Orthorhombic NbWMo3 from first principles

The starting structure is that of Mo (Im-3m), with 1/5 of the Mo replaced by W and 1/5 of the Mo replaced by Nb in one ordered arrangement.

VASP relaxed the cell in PBEsol, with PBE PAW potentials (Nb_sv, Mo_sv, W_sv), a 450 eV cutoff, Gaussian smearing of 0.1 eV. A copy was also relaxed with the machine-learned potential MACE-MPA-0.

Computing times, on virtual CPUs of a shared server
Method | k-points | One run
PBEsol (VASP) | 13×13×13 | 2.7 min on 2 CPUs
r2SCAN (VASP) | 13×13×13 | 2.7 min on 4 CPUs
MACE-MPA-0 | n/a | under 1 s on 1 CPU
One run is the wall time to compute the 5-atom cell from scratch, at fixed geometry with those k-points, plus any analysis of its bands, orbitals and charges, which differs between methods.

The density of states is a broadened average over interpolated bands, and can be 20% or more from the value at the Fermi level itself. The k-mesh alone can make changes of about 3% in the density of states, so its trend here is hardly resolved.

The crystal is orthorhombic, Fmm2 (No. 42), with a = 3.158 Å, b = 4.472 Å, c = 22.354 Å. Its sites are Nb 4a (0, 0, 0.0002); Mo 4a (0, 0, 0.3978), 4a (0, 0, 0.2004), 4a (0, 0, 0.6024); W 4a (0, 0, 0.7992).

At 0 K, MACE-MPA-0 finds no imaginary vibration in a supercell of 80 atoms.

Formation energy (eV/atom): PBEsol gives −0.051, MACE-MPA-0 gives −0.054
Volume per atom (Å³): PBEsol gives 15.79, MACE-MPA-0 gives 16.20
Bulk modulus (GPa): MACE-MPA-0 gives 302
Density of states at E_F (states/eV per atom): PBEsol gives 0.50

It has no band gap in PBEsol.